Crystal record: Mo3Ru2Cu3 (R32)

This crystal was built from Mo3Ir2Cu3 (R32; itself made from Mo3Ir by substitution) by replacing Ir by Rh, then replacing Rh by Ru.

How was it computed?
r2SCAN: meta-GGA DFT (our DFT code), gave the structure
HSE06: hybrid DFT (our DFT code), relaxed for itself
PBEsol: plane-wave DFT (our DFT code), relaxed for itself

Computing times, on virtual CPUs of a shared AMD EPYC server
Method | k-points | One run
r2SCAN (our DFT code) | 8×8×8 | 80 s on 1 CPU
PBEsol (our DFT code) | 8×8×8 | 50 s on 1 CPU
SCAN (VASP) | 8×8×8 | not given
MS1 (VASP) | 8×8×8 | not given
HSE06 (our DFT code) | 7×7×7 | 68 s on 6 CPUs
HISS (our DFT code) | 7×7×7 | 83 s on 6 CPUs
One run is the wall time to compute the 8-atom cell from scratch, at fixed geometry with those k-points, plus any analysis of its bands, orbitals and charges, which differs between methods.

HSE06 tends to make a metal's bands too wide and its moments too large, so a GGA is often nearer to measurement. The density of states is a broadened average over interpolated bands, and can be 20% or more from the value at the Fermi level itself.

Where are the atoms?
The crystal is trigonal (R32). Its primitive cell in POSCAR format:
Mo3Ru2Cu3
1.0
3.5438 2.046 2.5456
-3.5438 2.046 2.5456
0 -4.092 2.5456
Cu Mo Ru
3 3 2
Direct
0 0.2946 0.7054
0.7054 0 0.2946
0.2946 0.7054 0
0.5 0.2137 0.7863
0.7863 0.5 0.2137
0.2137 0.7863 0.5
0.2257 0.2257 0.2257
0.7743 0.7743 0.7743

What does the calculation predict?
Property | r2SCAN | HSE06 | PBEsol
Formation energy (eV/atom) | 0.251 | 0.316 | 0.251
Volume per atom (Å³) | 13.84 | 13.79 | 13.62
Bulk modulus (GPa) | 223 | 220 | 232
Density of states at E_F (states/eV per atom) | 0.61 | 0.43 | 0.68
Shear modulus (GPa) | 77 | 80 | 80
Debye temperature from elasticity (K) | 383 | 389 | 389

It has no band gap in r2SCAN, and the states at the Fermi level are mainly Mo d and Ru d. It has none in HSE06 or HISS either.

What is known of its stability?
At 0 K, PBEsol finds no imaginary vibration at the zone centre. In r2SCAN it is unstable against its elements.